Relaxed structures: HfSeTe

Sheets with different numbers of (100) layers were taken from layered HfSeTe, stacked as in the bulk. Indices refer to the conventional cell of the ordered crystal (Cm). On the hexagonal axes of the simpler crystal in which Se and Te aren't told apart, (100) is of the type {0001}. Each sheet stands free in vacuum, and its atoms and in-plane lattice relaxed.

HfSeTe (Cm), relaxed in PBE+D3(BJ) (VASP):
{"group": "Cm", "cell": {"a": 14.416, "b": 3.782, "c": 13.181, "beta": 116.99}, "sites": [["Hf", "2a", 0.0027, 0, 0.9952], ["Hf", "2a", 0.0036, 0.5, 0.7474], ["Hf", "2a", 0.0047, 0.5, 0.2581], ["Hf", "2a", 0.0078, 0, 0.5087], ["Se", "2a", 0.1232, 0, 0.8914], ["Se", "2a", 0.1242, 0, 0.3988], ["Se", "2a", 0.1285, 0.5, 0.6476], ["Se", "2a", 0.3811, 0.5, 0.607], ["Te", "2a", 0.1413, 0.5, 0.1536], ["Te", "2a", 0.3577, 0, 0.841], ["Te", "2a", 0.3618, 0, 0.3539], ["Te", "2a", 0.3633, 0.5, 0.0973]]}

A sheet of HfSeTe (Cm), 1 layer, relaxed in PBE+D3(BJ) (VASP):
12
Lattice="3.8014 0 0 0 13.2333 0 0 0 16.6436" pbc="T T F"
Te 1.901 12.097 6.443
Se 0 2.252 6.714
Se 1.901 5.541 6.708
Se 0 8.764 6.769
Hf 0 0.069 8.226
Hf 1.901 3.365 8.241
Hf 0 6.555 8.273
Hf 1.901 9.86 8.265
Se 0 4.392 9.829
Te 1.901 1.152 10.096
Te 1.901 7.673 10.147
Te 0 11.065 10.073

A sheet of HfSeTe (Cm), 2 layers, relaxed in PBE+D3(BJ) (VASP):
24
Lattice="3.7908 0 0 0 13.2047 0 0 0 23.0666" pbc="T T F"
Te 1.895 12.082 6.426
Se 0 2.256 6.736
Se 1.895 5.492 6.691
Se 0 8.735 6.737
Hf 0 0.07 8.23
Hf 0 6.529 8.243
Hf 1.895 9.836 8.236
Hf 1.895 3.354 8.281
Se 0 4.397 9.861
Te 0 11.03 10.048
Te 1.895 1.13 10.107
Te 1.895 7.642 10.099
Te 0 8.826 12.947
Se 0 2.241 13.087
Se 1.895 12.15 13.147
Se 1.895 5.492 13.166
Hf 1.895 3.273 14.644
Hf 0 0.084 14.657
Hf 0 6.556 14.701
Hf 1.895 10.005 14.722
Se 1.895 1.127 16.228
Te 0 4.355 16.545
Te 1.895 7.743 16.53
Te 0 11.119 16.575
